Relaxed structures: HfZr2Se6

The amount of Nb in HfZr2Se6 was varied, by putting it in place of one Zr atom in cells of 36 and 18 atoms. In each cell the atoms and the lattice relaxed.

HfZr2Se6 (P-3m1), relaxed in PBE+D3(BJ) (VASP):
{"group": "P-3m1", "cell": {"a": 3.732, "c": 18.147}, "sites": [["Hf", "1b", 0, 0, 0.5], ["Se", "2d", "1/3", "2/3", 0.2546], ["Se", "2d", "1/3", "2/3", 0.5869], ["Se", "2d", "1/3", "2/3", 0.9218], ["Zr", "2c", 0, 0, 0.1664]]}

Nb substituting for Zr in HfZr2Se6 (P-3m1), 12.5% Nb, relaxed in PBE+D3(BJ) (VASP):
{"group": "P3m1", "cell": {"a": 7.403, "c": 18.136}, "sites": [["Hf", "1a", 0, 0, 0.5001], ["Hf", "3d", 0.5, 0.0001, 0.5005], ["Nb", "1a", 0, 0, 0.8338], ["Se", "1b", "1/3", "2/3", 0.0765], ["Se", "1b", "1/3", "2/3", 0.413], ["Se", "1b", "1/3", "2/3", 0.7444], ["Se", "1c", "2/3", "1/3", 0.2547], ["Se", "1c", "2/3", "1/3", 0.5884], ["Se", "1c", "2/3", "1/3", 0.9228], ["Se", "3d", 0.1623, 0.3246, 0.9219], ["Se", "3d", 0.1664, 0.3329, 0.588], ["Se", "3d", 0.1669, 0.3339, 0.255], ["Se", "3d", 0.3246, 0.1623, 0.7454], ["Se", "3d", 0.3328, 0.1664, 0.077], ["Se", "3d", 0.3338, 0.1669, 0.4127], ["Zr", "1a", 0, 0, 0.1664], ["Zr", "3d", 0.0001, 0.5, 0.1658], ["Zr", "3d", 0.5, 0.0001, 0.8336]]}

Nb substituting for Zr in HfZr2Se6 (P-3m1), 25% Nb, spin-polarized, relaxed in PBE+D3(BJ) (VASP):
18
Lattice="3.6877 0 0 -1.8438 3.1936 0 0 0 36.2298" pbc="T T T"
Se 1.844 1.065 1.431
Zr 0 0 3.05
Se 0 2.129 4.671
Se 1.844 1.065 7.532
Hf 0 0 9.125
Se 0 2.129 10.724
Se 1.844 1.065 13.536
Nb 0 0 15.102
Se 0 2.129 16.667
Se 1.844 1.065 19.437
Zr 0 0 21.061
Se 0 2.129 22.679
Se 1.844 1.065 25.54
Hf 0 0 27.136
Se 0 2.129 28.731
Se 1.844 1.065 31.595
Zr 0 0 33.215
Se 0 2.129 34.836
